Relaxed structures: GeSi2N4

One point defect at a time was put into GeSi2N4: N vacancy (site 5 of 8); Si vacancy (site 2 of 4); Ge vacancy (site 2 of 2). The perfect cell has 28 atoms. Its lattice was held, and the atoms relaxed.

A neutral Si vacancy (site 2 of 4) in GeSi2N4 (Pm), 28-atom cell, spin-polarized, relaxed in PBE (VASP):
27
Lattice="0 -5.971 0 7.813 0 -0.0167 3.8921 2.9855 6.763" pbc="T T T"
N 5.35 -2.985 0.157
N 5.375 0 0.2
Si 5.323 -4.474 1.168
Si 5.323 -1.497 1.168
Ge 2.21 -4.507 1.615
Ge 2.21 -1.464 1.615
N 1.37 -2.985 2.109
N 3.95 -4.477 2.244
N 6.683 -4.297 2.183
N 6.683 -1.674 2.183
N 3.95 -1.494 2.244
N 1.282 0 2.166
Si 7.604 -2.985 2.753
Si 4.124 -1.497 3.968
Si 4.124 1.497 3.968
N 4.892 0 4.437
N 4.893 -2.985 4.458
N 7.89 -2.985 4.482
N 7.938 0 4.555
N 10.35 -1.501 4.735
N 10.35 1.501 4.735
Si 9.499 -2.985 5.21
Si 9.544 0 5.185
Ge 6.379 -2.985 5.549
Ge 6.376 0 5.519
N 6.322 -1.49 6.553
N 6.322 1.49 6.553
